Relaxed structures: C2H8ClNOGe

In C2H8ClNOGe at 4.5 GPa, every Cl atom was replaced by F, Br or I. Each began in the structure of C2H8ClNOGe, and the atoms and the lattice relaxed at 4.5 GPa within its symmetry.

C2H8ClNOGe (P-1), at 4.5 GPa, relaxed in vdW-DF2 (VASP):
{"group": "P-1", "cell": {"a": 5.434, "b": 6.017, "c": 8.447, "alpha": 103.99, "beta": 105.43, "gamma": 91.02}, "sites": [["C", "2i", 0.2788, 0.7139, 0.0183], ["C", "2i", 0.3684, 0.0978, 0.2126], ["Cl", "2i", 0.2944, 0.3964, 0.6208], ["Ge", "2i", 0.0864, 0.7178, 0.3447], ["H", "2i", 0.1697, 0.4851, 0.275], ["H", "2i", 0.1787, 0.7783, 0.9104], ["H", "2i", 0.2041, 0.5393, 0.0042], ["H", "2i", 0.2225, 0.8905, 0.5109], ["H", "2i", 0.2794, 0.1757, 0.1096], ["H", "2i", 0.3452, 0.1968, 0.3324], ["H", "2i", 0.4279, 0.9112, 0.7774], ["H", "2i", 0.4822, 0.7144, 0.0269], ["N", "2i", 0.2576, 0.8623, 0.1788], ["O", "2i", 0.0297, 0.1329, 0.8276]]}

C2H8ClNOGe (P-1), at 4.5 GPa, relaxed in r2SCAN+rVV10 (our DFT code):
{"group": "P-1", "cell": {"a": 5.295, "b": 5.878, "c": 8.22, "alpha": 103.15, "beta": 104.88, "gamma": 91.04}, "sites": [["C", "2i", 0.2768, 0.7111, 0.0192], ["C", "2i", 0.3666, 0.0929, 0.2156], ["Cl", "2i", 0.2993, 0.4037, 0.6241], ["Ge", "2i", 0.0852, 0.7125, 0.3429], ["H", "2i", 0.1669, 0.4766, 0.2726], ["H", "2i", 0.1767, 0.7783, 0.9083], ["H", "2i", 0.2013, 0.5322, 0.0049], ["H", "2i", 0.2162, 0.886, 0.5104], ["H", "2i", 0.2787, 0.178, 0.112], ["H", "2i", 0.3444, 0.1912, 0.3392], ["H", "2i", 0.4257, 0.9203, 0.776], ["H", "2i", 0.4856, 0.7124, 0.0291], ["N", "2i", 0.2483, 0.8581, 0.179], ["O", "2i", 0.0343, 0.1357, 0.8282]]}

C2H8FNOGe (P-1), at 4.5 GPa, relaxed in HSE06+D3 (VASP):
{"group": "P-1", "cell": {"a": 4.953, "b": 5.167, "c": 8.858, "alpha": 97.78, "beta": 101.44, "gamma": 98.25}, "sites": [["C", "2i", 0.2981, 0.735, 0.0521], ["C", "2i", 0.4161, 0.128, 0.2477], ["F", "2i", 0.301, 0.3484, 0.5967], ["Ge", "2i", 0.0318, 0.6878, 0.3508], ["H", "2i", 0.0409, 0.404, 0.2916], ["H", "2i", 0.204, 0.8312, 0.9575], ["H", "2i", 0.2066, 0.5262, 0.0298], ["H", "2i", 0.2157, 0.8589, 0.495], ["H", "2i", 0.3484, 0.2553, 0.1641], ["H", "2i", 0.3643, 0.8811, 0.7459], ["H", "2i", 0.3891, 0.2097, 0.362], ["H", "2i", 0.4783, 0.2472, 0.9405], ["N", "2i", 0.2617, 0.8618, 0.1997], ["O", "2i", 0.0346, 0.1307, 0.8091]]}

C2H8FNOGe (P-1), at 4.5 GPa, relaxed in rVV10 (our DFT code):
{"group": "P-1", "cell": {"a": 4.971, "b": 5.062, "c": 8.984, "alpha": 97.75, "beta": 102.06, "gamma": 97.97}, "sites": [["C", "2i", 0.3008, 0.7322, 0.0501], ["C", "2i", 0.4267, 0.1332, 0.2487], ["F", "2i", 0.2955, 0.3439, 0.589], ["Ge", "2i", 0.0394, 0.6845, 0.3524], ["H", "2i", 0.0346, 0.3892, 0.2912], ["H", "2i", 0.2046, 0.8355, 0.9579], ["H", "2i", 0.207, 0.5184, 0.0259], ["H", "2i", 0.2292, 0.8656, 0.4939], ["H", "2i", 0.3529, 0.8787, 0.744], ["H", "2i", 0.3592, 0.2652, 0.1658], ["H", "2i", 0.3995, 0.2158, 0.3622], ["H", "2i", 0.4749, 0.2507, 0.9429], ["N", "2i", 0.2704, 0.8591, 0.1995], ["O", "2i", 0.0349, 0.1272, 0.8101]]}

C2H8FNOGe (P-1), at 4.5 GPa, relaxed in r2SCAN+D3(BJ) (our DFT code):
{"group": "P-1", "cell": {"a": 5.004, "b": 5.049, "c": 8.776, "alpha": 97.75, "beta": 100.7, "gamma": 98.31}, "sites": [["C", "2i", 0.3022, 0.7301, 0.053], ["C", "2i", 0.4194, 0.1274, 0.2537], ["F", "2i", 0.3129, 0.3456, 0.6024], ["Ge", "2i", 0.0206, 0.6819, 0.348], ["H", "2i", 0.0237, 0.3902, 0.2872], ["H", "2i", 0.1985, 0.8492, 0.4959], ["H", "2i", 0.2043, 0.5186, 0.0275], ["H", "2i", 0.2186, 0.836, 0.9595], ["H", "2i", 0.3602, 0.2608, 0.1703], ["H", "2i", 0.3645, 0.888, 0.739], ["H", "2i", 0.3888, 0.2091, 0.3686], ["H", "2i", 0.4766, 0.2576, 0.9371], ["N", "2i", 0.2616, 0.857, 0.2024], ["O", "2i", 0.0349, 0.1251, 0.8111]]}

C2H8FNOGe (P-1), at 4.5 GPa, relaxed in vdW-DF2 (VASP):
{"group": "P-1", "cell": {"a": 5.002, "b": 5.222, "c": 9.136, "alpha": 98.23, "beta": 102.86, "gamma": 98.03}, "sites": [["C", "2i", 0.301, 0.7355, 0.0508], ["C", "2i", 0.4268, 0.1369, 0.2444], ["F", "2i", 0.2864, 0.3452, 0.5875], ["Ge", "2i", 0.0486, 0.6921, 0.3532], ["H", "2i", 0.0482, 0.4067, 0.2928], ["H", "2i", 0.1985, 0.8294, 0.9597], ["H", "2i", 0.2109, 0.5284, 0.0301], ["H", "2i", 0.2375, 0.8729, 0.493], ["H", "2i", 0.3513, 0.2555, 0.16], ["H", "2i", 0.3539, 0.8685, 0.748], ["H", "2i", 0.401, 0.221, 0.3547], ["H", "2i", 0.4775, 0.2454, 0.9438], ["N", "2i", 0.278, 0.8645, 0.1998], ["O", "2i", 0.0334, 0.1287, 0.8091]]}

C2H8FNOGe (P-1), at 4.5 GPa, relaxed in r2SCAN+rVV10 (our DFT code):
{"group": "P-1", "cell": {"a": 5.0, "b": 5.039, "c": 8.762, "alpha": 97.69, "beta": 100.7, "gamma": 98.33}, "sites": [["C", "2i", 0.3023, 0.7296, 0.0529], ["C", "2i", 0.4195, 0.1275, 0.254], ["F", "2i", 0.3147, 0.3454, 0.6026], ["Ge", "2i", 0.0198, 0.6819, 0.3485], ["H", "2i", 0.0229, 0.3889, 0.2883], ["H", "2i", 0.1978, 0.8508, 0.4965], ["H", "2i", 0.2042, 0.5173, 0.0272], ["H", "2i", 0.2184, 0.8362, 0.9592], ["H", "2i", 0.3601, 0.2616, 0.1704], ["H", "2i", 0.364, 0.888, 0.7389], ["H", "2i", 0.3892, 0.2092, 0.3693], ["H", "2i", 0.476, 0.2578, 0.9371], ["N", "2i", 0.2615, 0.8565, 0.2025], ["O", "2i", 0.0356, 0.1251, 0.8114]]}

C2H8BrNOGe (P-1), at 4.5 GPa, relaxed in HSE06+D3 (VASP):
{"group": "P-1", "cell": {"a": 5.525, "b": 5.904, "c": 8.342, "alpha": 102.99, "beta": 104.71, "gamma": 90.54}, "sites": [["Br", "2i", 0.2974, 0.3949, 0.6216], ["C", "2i", 0.2679, 0.7091, 0.0133], ["C", "2i", 0.365, 0.0872, 0.205], ["Ge", "2i", 0.0921, 0.7161, 0.3382], ["H", "2i", 0.1687, 0.4799, 0.2674], ["H", "2i", 0.1707, 0.7758, 0.9041], ["H", "2i", 0.1943, 0.533, 0.0015], ["H", "2i", 0.2265, 0.8837, 0.502], ["H", "2i", 0.2844, 0.1739, 0.1031], ["H", "2i", 0.3446, 0.1876, 0.3262], ["H", "2i", 0.4366, 0.9312, 0.7861], ["H", "2i", 0.4662, 0.7044, 0.0188], ["N", "2i", 0.2464, 0.8576, 0.1707], ["O", "2i", 0.0172, 0.1309, 0.8293]]}

C2H8BrNOGe (P-1), at 4.5 GPa, relaxed in rVV10 (our DFT code):
{"group": "P-1", "cell": {"a": 5.595, "b": 5.862, "c": 8.342, "alpha": 103.37, "beta": 105.21, "gamma": 90.09}, "sites": [["Br", "2i", 0.3004, 0.3908, 0.6207], ["C", "2i", 0.2651, 0.7045, 0.0096], ["C", "2i", 0.3728, 0.0908, 0.2031], ["Ge", "2i", 0.0955, 0.721, 0.3414], ["H", "2i", 0.167, 0.4784, 0.2669], ["H", "2i", 0.167, 0.7732, 0.9002], ["H", "2i", 0.1894, 0.5275, 0.9987], ["H", "2i", 0.2313, 0.8925, 0.5081], ["H", "2i", 0.292, 0.1771, 0.0994], ["H", "2i", 0.3561, 0.1956, 0.3256], ["H", "2i", 0.4302, 0.9331, 0.7888], ["H", "2i", 0.4618, 0.6956, 0.0138], ["N", "2i", 0.2511, 0.8592, 0.1704], ["O", "2i", 0.0179, 0.1203, 0.8298]]}

C2H8BrNOGe (P-1), at 4.5 GPa, relaxed in r2SCAN+D3(BJ) (our DFT code):
{"group": "P-1", "cell": {"a": 5.526, "b": 5.857, "c": 8.306, "alpha": 103.04, "beta": 104.97, "gamma": 90.56}, "sites": [["Br", "2i", 0.2992, 0.3959, 0.6238], ["C", "2i", 0.2673, 0.7066, 0.0125], ["C", "2i", 0.3698, 0.0881, 0.2065], ["Ge", "2i", 0.0941, 0.7178, 0.3379], ["H", "2i", 0.1664, 0.4783, 0.2669], ["H", "2i", 0.1695, 0.7754, 0.9038], ["H", "2i", 0.1923, 0.5295, 0.0005], ["H", "2i", 0.2273, 0.8872, 0.5032], ["H", "2i", 0.2882, 0.1754, 0.1042], ["H", "2i", 0.352, 0.1892, 0.3288], ["H", "2i", 0.4323, 0.9331, 0.7858], ["H", "2i", 0.4656, 0.7013, 0.0182], ["N", "2i", 0.2483, 0.8568, 0.1718], ["O", "2i", 0.0197, 0.1272, 0.8307]]}

C2H8BrNOGe (P-1), at 4.5 GPa, relaxed in vdW-DF2 (VASP):
{"group": "P-1", "cell": {"a": 5.733, "b": 5.947, "c": 8.509, "alpha": 103.19, "beta": 105.37, "gamma": 90.53}, "sites": [["Br", "2i", 0.2973, 0.3849, 0.621], ["C", "2i", 0.2667, 0.7079, 0.0107], ["C", "2i", 0.3728, 0.0914, 0.2019], ["Ge", "2i", 0.0919, 0.7207, 0.3395], ["H", "2i", 0.1636, 0.4826, 0.2683], ["H", "2i", 0.1707, 0.7766, 0.9047], ["H", "2i", 0.1915, 0.5346, 0.9997], ["H", "2i", 0.2316, 0.8864, 0.5031], ["H", "2i", 0.2926, 0.1746, 0.1002], ["H", "2i", 0.3556, 0.1935, 0.3207], ["H", "2i", 0.4354, 0.9289, 0.7894], ["H", "2i", 0.4576, 0.6992, 0.0142], ["N", "2i", 0.2565, 0.8595, 0.1705], ["O", "2i", 0.0121, 0.1215, 0.8303]]}

C2H8BrNOGe (P-1), at 4.5 GPa, relaxed in r2SCAN+rVV10 (our DFT code):
{"group": "P-1", "cell": {"a": 5.521, "b": 5.844, "c": 8.3, "alpha": 102.92, "beta": 104.97, "gamma": 90.5}, "sites": [["Br", "2i", 0.3, 0.3955, 0.6235], ["C", "2i", 0.2671, 0.7059, 0.0124], ["C", "2i", 0.3709, 0.0877, 0.2066], ["Ge", "2i", 0.0945, 0.7178, 0.338], ["H", "2i", 0.1653, 0.477, 0.2666], ["H", "2i", 0.1691, 0.7752, 0.9034], ["H", "2i", 0.1919, 0.5282, 0.0006], ["H", "2i", 0.2277, 0.8872, 0.5035], ["H", "2i", 0.2897, 0.176, 0.1042], ["H", "2i", 0.3534, 0.1889, 0.3292], ["H", "2i", 0.4309, 0.9348, 0.7859], ["H", "2i", 0.4658, 0.7004, 0.0181], ["N", "2i", 0.2482, 0.8565, 0.1717], ["O", "2i", 0.0202, 0.1262, 0.8307]]}

C2H8INOGe (P-1), at 4.5 GPa, relaxed in HSE06+D3 (VASP):
{"group": "P-1", "cell": {"a": 5.814, "b": 5.944, "c": 8.532, "alpha": 105.79, "beta": 101.12, "gamma": 91.51}, "sites": [["C", "2i", 0.085, 0.3692, 0.1911], ["C", "2i", 0.2925, 0.7421, 0.9957], ["Ge", "2i", 0.2868, 0.8955, 0.6727], ["H", "2i", 0.0624, 0.553, 0.1993], ["H", "2i", 0.1276, 0.747, 0.5158], ["H", "2i", 0.1788, 0.2939, 0.0924], ["H", "2i", 0.1833, 0.3579, 0.3101], ["H", "2i", 0.2201, 0.8336, 0.1023], ["H", "2i", 0.304, 0.5587, 0.992], ["H", "2i", 0.4688, 0.8183, 0.0055], ["H", "2i", 0.4711, 0.1604, 0.2572], ["I", "2i", 0.375, 0.2915, 0.6208], ["N", "2i", 0.1448, 0.7501, 0.8416], ["O", "2i", 0.1268, 0.9922, 0.838]]}

C2H8INOGe (P-1), at 4.5 GPa, relaxed in rVV10 (our DFT code):
{"group": "P-1", "cell": {"a": 5.768, "b": 6.07, "c": 8.489, "alpha": 106.16, "beta": 101.19, "gamma": 91.21}, "sites": [["C", "2i", 0.0903, 0.3734, 0.1875], ["C", "2i", 0.296, 0.7437, 0.9992], ["Ge", "2i", 0.2852, 0.8953, 0.6694], ["H", "2i", 0.0643, 0.5544, 0.1958], ["H", "2i", 0.1262, 0.7436, 0.5092], ["H", "2i", 0.1824, 0.2978, 0.0855], ["H", "2i", 0.1936, 0.3639, 0.3074], ["H", "2i", 0.2215, 0.8338, 0.1072], ["H", "2i", 0.313, 0.5634, 0.9963], ["H", "2i", 0.468, 0.1564, 0.2551], ["H", "2i", 0.4724, 0.8223, 0.0077], ["I", "2i", 0.3664, 0.295, 0.6212], ["N", "2i", 0.1423, 0.7454, 0.842], ["O", "2i", 0.1167, 0.9893, 0.8385]]}

C2H8INOGe (P-1), at 4.5 GPa, relaxed in r2SCAN+D3(BJ) (our DFT code):
{"group": "P-1", "cell": {"a": 5.788, "b": 5.959, "c": 8.482, "alpha": 105.86, "beta": 101.19, "gamma": 91.53}, "sites": [["C", "2i", 0.0856, 0.3728, 0.1919], ["C", "2i", 0.2949, 0.7416, 0.9963], ["Ge", "2i", 0.2848, 0.8934, 0.6735], ["H", "2i", 0.0609, 0.5557, 0.1997], ["H", "2i", 0.1263, 0.7463, 0.5144], ["H", "2i", 0.1788, 0.2972, 0.0922], ["H", "2i", 0.1849, 0.3622, 0.3117], ["H", "2i", 0.2212, 0.8327, 0.103], ["H", "2i", 0.3073, 0.5588, 0.9925], ["H", "2i", 0.4709, 0.1585, 0.2553], ["H", "2i", 0.4713, 0.8191, 0.0061], ["I", "2i", 0.3742, 0.292, 0.6222], ["N", "2i", 0.1451, 0.7481, 0.8407], ["O", "2i", 0.1228, 0.9934, 0.8396]]}

C2H8INOGe (P-1), at 4.5 GPa, relaxed in vdW-DF2 (VASP):
{"group": "P-1", "cell": {"a": 5.791, "b": 6.275, "c": 8.663, "alpha": 105.55, "beta": 100.53, "gamma": 91.47}, "sites": [["C", "2i", 0.0915, 0.369, 0.1834], ["C", "2i", 0.2936, 0.7437, 0.9985], ["Ge", "2i", 0.2886, 0.9082, 0.6713], ["H", "2i", 0.068, 0.5429, 0.1898], ["H", "2i", 0.1378, 0.7552, 0.5162], ["H", "2i", 0.1823, 0.2946, 0.0841], ["H", "2i", 0.1923, 0.3595, 0.2997], ["H", "2i", 0.2161, 0.8288, 0.102], ["H", "2i", 0.3131, 0.5711, 0.9973], ["H", "2i", 0.4668, 0.1451, 0.2572], ["H", "2i", 0.4669, 0.8221, 0.0065], ["I", "2i", 0.3585, 0.2985, 0.6242], ["N", "2i", 0.1431, 0.7425, 0.8426], ["O", "2i", 0.1169, 0.9827, 0.8382]]}

C2H8INOGe (P-1), at 4.5 GPa, relaxed in r2SCAN+rVV10 (our DFT code):
{"group": "P-1", "cell": {"a": 5.789, "b": 5.946, "c": 8.464, "alpha": 105.79, "beta": 101.22, "gamma": 91.39}, "sites": [["C", "2i", 0.0853, 0.3726, 0.1917], ["C", "2i", 0.2954, 0.7418, 0.9967], ["Ge", "2i", 0.2841, 0.8931, 0.6732], ["H", "2i", 0.0599, 0.5562, 0.1995], ["H", "2i", 0.1253, 0.7468, 0.5135], ["H", "2i", 0.1785, 0.2971, 0.0915], ["H", "2i", 0.1849, 0.3616, 0.3117], ["H", "2i", 0.2219, 0.8331, 0.1038], ["H", "2i", 0.3081, 0.5583, 0.9929], ["H", "2i", 0.471, 0.1587, 0.2551], ["H", "2i", 0.4719, 0.8192, 0.0061], ["I", "2i", 0.3745, 0.293, 0.6219], ["N", "2i", 0.1451, 0.7488, 0.8408], ["O", "2i", 0.122, 0.9947, 0.8398]]}
